Orthorhombic RbIn2FeF10 from first principles

The starting structure is that of RbIn3F10 (Pmma), with the In on one of its sites replaced by Fe.

VASP relaxed the atoms and the lattice in PBE+U, with PBE PAW potentials (F, Fe_pv, Rb_sv, In_d), a 520 eV cutoff, Gaussian smearing of 0.05 eV, U = 5.3 eV on Fe d and 3×3×4 k-points along the computed cell's own vectors. r2SCAN was run once at that geometry, with no U, from the same starting spins. The spins are collinear and spin–orbit coupling is left out, so no moment has an orbital part. An atom's moment is the part within a sphere round it, so the atoms' moments needn't add up to the cell's. In a test, such moments on V to Ni lay typically 0.2 to 0.4 μB from measured ordered moments. In a test, a search of spin orders like the one below ended with antiparallel spins for three in four known antiferromagnets, and with parallel ones for seven in eight ferromagnets.

Computing times, on virtual CPUs of a shared Intel Xeon server
Method | k-points | Work | Runs | Total CPU time
PBE+U (VASP) | 3×3×4 | 1 cell of 28 atoms, relaxed | 5 | 3.2 h
r2SCAN (VASP) | 3×3×4 | 1 cell of 28 atoms, fixed geometry | 1 | 2.3 h
A total includes any relaxation, mostly from another method's geometry, and further runs for band edges, spin states, other properties or references, whose cells and meshes can differ.

The PBE+U formation energy is against the pure elements, each relaxed by the same method but with no U on Fe. It includes the fitted corrections of Wang et al. (2021) that the Materials Project uses: −0.462 eV for each F and −2.256 eV for each Fe. In a test on known compounds, such values lay typically 0.05 eV per atom from measured enthalpies, and over 0.18 in one case of ten. It doesn't show whether the crystal is stable against other compounds.

The crystal is orthorhombic (Pmma). Its 28-atom cell in JSON:
{"lattice_angstrom": [[8.0601, 0.0, 0.0], [0.0, 7.7688, 0.0], [0.0, 0.0, 6.7655]], "species": ["F", "F", "F", "F", "F", "F", "F", "F", "F", "F", "F", "F", "F", "F", "F", "F", "F", "F", "F", "F", "Fe", "Fe", "Rb", "Rb", "In", "In", "In", "In"], "fractional": [[0.038, 0.1871, 0.1882], [0.462, 0.8129, 0.1882], [0.962, 0.1871, 0.8118], [0.538, 0.8129, 0.8118], [0.462, 0.1871, 0.1882], [0.038, 0.8129, 0.1882], [0.538, 0.1871, 0.8118], [0.962, 0.8129, 0.8118], [0.0, 0.0, 0.5], [0.5, 0.0, 0.5], [0.75, 0.0, 0.0528], [0.25, 0.0, 0.9472], [0.9634, 0.5, 0.6805], [0.5366, 0.5, 0.6805], [0.0366, 0.5, 0.3195], [0.4634, 0.5, 0.3195], [0.75, 0.7143, 0.4189], [0.75, 0.2857, 0.4189], [0.25, 0.7143, 0.5811], [0.25, 0.2857, 0.5811], [0.5, 0.0, 0.0], [0.0, 0.0, 0.0], [0.75, 0.5, 0.022], [0.25, 0.5, 0.978], [0.5, 0.2689, 0.5], [0.0, 0.7311, 0.5], [0.0, 0.2689, 0.5], [0.5, 0.7311, 0.5]]}

Spin moments in μB, in the same order of atoms:
PBE+U: −0.08 0.08 −0.08 0.08 0.08 −0.08 0.08 −0.08 0.00 0.00 0.00 0.00 0.00 0.00 0.00 0.00 0.00 0.00 0.00 0.00 4.43 −4.43 0.00 0.00 0.01 −0.01 −0.01 0.01
r2SCAN: −0.10 0.10 −0.10 0.10 0.10 −0.10 0.10 −0.10 0.00 0.00 0.00 0.00 0.00 0.00 0.00 0.00 0.00 0.00 0.00 0.00 4.29 −4.29 0.00 0.00 0.01 −0.01 −0.01 0.01

Net spin moment of the 28-atom cell: PBE+U gives 0.00 μB, r2SCAN gives 0.00 μB
Formation energy: PBE+U gives −2.836 eV/atom
Volume: PBE+U gives 15.13 Å³ per atom

In PBE+U the state given has antiparallel spins that cancel, and a gap at the computed k-points. Its spins started with sizes of 5 μB on Fe. The crystal was first relaxed from a start with parallel spins, and one other pattern of signs was then tried at that geometry. That lay 34 meV per atom of Fe below the first state, so it was relaxed in its turn and is the one given. The first had parallel spins, with a net moment of 10.00 μB for this cell. An order that wasn't tried may lie lower. The relaxation kept the symmetry of the atoms and their starting spins. Any distortions of under 0.02 Å were then averaged out.